Relaxed structures: Cd4Zn4Se7Te

In Cd4Zn4Se7Te, one Cd atom in 12 (site 3 of 4) was replaced by Ga, Ag or In. All runs used one cell of 48 atoms, in which the atoms and the lattice relaxed.

Ga substituting for Cd (site 3 of 4) in Cd4Zn4Se7Te (P3m1), 1 in 12, relaxed in r2SCAN:
{"group": "P31m", "cell": {"a": 7.232, "c": 27.96}, "sites": [["Cd", "1a", 0, 0, 0.239], ["Cd", "1a", 0, 0, 0.7639], ["Cd", "2b", "1/3", "2/3", 0.2389], ["Cd", "2b", "1/3", "2/3", 0.4836], ["Cd", "2b", "1/3", "2/3", 0.7644], ["Cd", "3c", 0, 0.6658, 0.633], ["Ga", "1a", 0, 0, 0.4858], ["Se", "1a", 0, 0, 0.1444], ["Se", "1a", 0, 0, 0.392], ["Se", "1a", 0, 0, 0.669], ["Se", "1a", 0, 0, 0.9148], ["Se", "2b", "1/3", "2/3", 0.1443], ["Se", "2b", "1/3", "2/3", 0.3899], ["Se", "2b", "1/3", "2/3", 0.6695], ["Se", "2b", "1/3", "2/3", 0.9147], ["Se", "3c", 0, 0.6667, 0.0296], ["Se", "3c", 0, 0.6669, 0.276], ["Se", "3c", 0, 0.6671, 0.8006], ["Te", "3c", 0, 0.6787, 0.5307], ["Zn", "1a", 0, 0, 0.0028], ["Zn", "2b", "1/3", "2/3", 0.0028], ["Zn", "3c", 0, 0.6666, 0.1175], ["Zn", "3c", 0, 0.6669, 0.8884], ["Zn", "3c", 0, 0.6683, 0.3633]]}

Ga substituting for Cd (site 3 of 4) in Cd4Zn4Se7Te (P3m1), 1 in 12, relaxed in PBEsol:
{"group": "P31m", "cell": {"a": 7.19, "c": 27.685}, "sites": [["Cd", "1a", 0, 0, 0.2389], ["Cd", "1a", 0, 0, 0.7645], ["Cd", "2b", "1/3", "2/3", 0.2397], ["Cd", "2b", "1/3", "2/3", 0.4834], ["Cd", "2b", "1/3", "2/3", 0.7635], ["Cd", "3c", 0, 0.6679, 0.6328], ["Ga", "1a", 0, 0, 0.4854], ["Se", "1a", 0, 0, 0.1444], ["Se", "1a", 0, 0, 0.3935], ["Se", "1a", 0, 0, 0.6691], ["Se", "1a", 0, 0, 0.9144], ["Se", "2b", "1/3", "2/3", 0.1449], ["Se", "2b", "1/3", "2/3", 0.3899], ["Se", "2b", "1/3", "2/3", 0.6682], ["Se", "2b", "1/3", "2/3", 0.9144], ["Se", "3c", 0, 0.666, 0.7999], ["Se", "3c", 0, 0.6666, 0.0296], ["Se", "3c", 0, 0.668, 0.2765], ["Te", "3c", 0, 0.6793, 0.53], ["Zn", "1a", 0, 0, 0.003], ["Zn", "2b", "1/3", "2/3", 0.0029], ["Zn", "3c", 0, 0.6662, 0.118], ["Zn", "3c", 0, 0.6666, 0.8883], ["Zn", "3c", 0, 0.6672, 0.3643]]}

Ag substituting for Cd (site 3 of 4) in Cd4Zn4Se7Te (P3m1), 1 in 12, relaxed in r2SCAN:
{"group": "P31m", "cell": {"a": 7.202, "c": 28.0}, "sites": [["Ag", "1a", 0, 0, 0.4792], ["Cd", "1a", 0, 0, 0.24], ["Cd", "1a", 0, 0, 0.7639], ["Cd", "2b", "1/3", "2/3", 0.2386], ["Cd", "2b", "1/3", "2/3", 0.4847], ["Cd", "2b", "1/3", "2/3", 0.7641], ["Cd", "3c", 0, 0.6661, 0.6324], ["Se", "1a", 0, 0, 0.145], ["Se", "1a", 0, 0, 0.3884], ["Se", "1a", 0, 0, 0.6697], ["Se", "1a", 0, 0, 0.9148], ["Se", "2b", "1/3", "2/3", 0.1442], ["Se", "2b", "1/3", "2/3", 0.3909], ["Se", "2b", "1/3", "2/3", 0.6697], ["Se", "2b", "1/3", "2/3", 0.9149], ["Se", "3c", 0, 0.6648, 0.2759], ["Se", "3c", 0, 0.6667, 0.8008], ["Se", "3c", 0, 0.6669, 0.0297], ["Te", "3c", 0, 0.6797, 0.5319], ["Zn", "1a", 0, 0, 0.0028], ["Zn", "2b", "1/3", "2/3", 0.0029], ["Zn", "3c", 0, 0.6666, 0.8884], ["Zn", "3c", 0, 0.6675, 0.1176], ["Zn", "3c", 0, 0.6686, 0.3636]]}

Ag substituting for Cd (site 3 of 4) in Cd4Zn4Se7Te (P3m1), 1 in 12, relaxed in PBEsol:
{"group": "P31m", "cell": {"a": 7.148, "c": 27.772}, "sites": [["Ag", "1a", 0, 0, 0.4788], ["Cd", "1a", 0, 0, 0.2403], ["Cd", "1a", 0, 0, 0.7636], ["Cd", "2b", "1/3", "2/3", 0.2388], ["Cd", "2b", "1/3", "2/3", 0.4854], ["Cd", "2b", "1/3", "2/3", 0.7635], ["Cd", "3c", 0, 0.6665, 0.632], ["Se", "1a", 0, 0, 0.1454], ["Se", "1a", 0, 0, 0.3886], ["Se", "1a", 0, 0, 0.6695], ["Se", "1a", 0, 0, 0.9146], ["Se", "2b", "1/3", "2/3", 0.1444], ["Se", "2b", "1/3", "2/3", 0.3915], ["Se", "2b", "1/3", "2/3", 0.6692], ["Se", "2b", "1/3", "2/3", 0.9147], ["Se", "3c", 0, 0.6647, 0.2762], ["Se", "3c", 0, 0.6665, 0.8003], ["Se", "3c", 0, 0.6669, 0.0297], ["Te", "3c", 0, 0.6823, 0.5317], ["Zn", "1a", 0, 0, 0.0028], ["Zn", "2b", "1/3", "2/3", 0.003], ["Zn", "3c", 0, 0.6665, 0.8882], ["Zn", "3c", 0, 0.6676, 0.118], ["Zn", "3c", 0, 0.6678, 0.3641]]}

In substituting for Cd (site 3 of 4) in Cd4Zn4Se7Te (P3m1), 1 in 12, relaxed in r2SCAN:
{"group": "P31m", "cell": {"a": 7.249, "c": 28.075}, "sites": [["Cd", "1a", 0, 0, 0.2385], ["Cd", "1a", 0, 0, 0.7646], ["Cd", "2b", "1/3", "2/3", 0.2373], ["Cd", "2b", "1/3", "2/3", 0.4828], ["Cd", "2b", "1/3", "2/3", 0.7661], ["Cd", "3c", 0, 0.3356, 0.6352], ["In", "1a", 0, 0, 0.4843], ["Se", "1a", 0, 0, 0.144], ["Se", "1a", 0, 0, 0.387], ["Se", "1a", 0, 0, 0.6699], ["Se", "1a", 0, 0, 0.9152], ["Se", "2b", "1/3", "2/3", 0.1432], ["Se", "2b", "1/3", "2/3", 0.3893], ["Se", "2b", "1/3", "2/3", 0.6716], ["Se", "2b", "1/3", "2/3", 0.915], ["Se", "3c", 0, 0.332, 0.8015], ["Se", "3c", 0, 0.3332, 0.0293], ["Se", "3c", 0, 0.3347, 0.2744], ["Te", "3c", 0, 0.3359, 0.5331], ["Zn", "1a", 0, 0, 0.0028], ["Zn", "2b", "1/3", "2/3", 0.0027], ["Zn", "3c", 0, 0.3328, 0.1169], ["Zn", "3c", 0, 0.3329, 0.889], ["Zn", "3c", 0, 0.3353, 0.3614]]}

In substituting for Cd (site 3 of 4) in Cd4Zn4Se7Te (P3m1), 1 in 12, relaxed in PBEsol:
{"group": "P31m", "cell": {"a": 7.206, "c": 27.796}, "sites": [["Cd", "1a", 0, 0, 0.2351], ["Cd", "1a", 0, 0, 0.7617], ["Cd", "2b", "1/3", "2/3", 0.2346], ["Cd", "2b", "1/3", "2/3", 0.5178], ["Cd", "2b", "1/3", "2/3", 0.7619], ["Cd", "3c", 0, 0.3339, 0.3651], ["In", "1a", 0, 0, 0.515], ["Se", "1a", 0, 0, 0.0852], ["Se", "1a", 0, 0, 0.3302], ["Se", "1a", 0, 0, 0.6112], ["Se", "1a", 0, 0, 0.8561], ["Se", "2b", "1/3", "2/3", 0.0853], ["Se", "2b", "1/3", "2/3", 0.3296], ["Se", "2b", "1/3", "2/3", 0.6109], ["Se", "2b", "1/3", "2/3", 0.8563], ["Se", "3c", 0, 0.3329, 0.1992], ["Se", "3c", 0, 0.3333, 0.9707], ["Se", "3c", 0, 0.3334, 0.7251], ["Te", "3c", 0, 0.3373, 0.4675], ["Zn", "1a", 0, 0, 0.997], ["Zn", "2b", "1/3", "2/3", 0.9971], ["Zn", "3c", 0, 0.3331, 0.111], ["Zn", "3c", 0, 0.3333, 0.8826], ["Zn", "3c", 0, 0.3354, 0.6376]]}
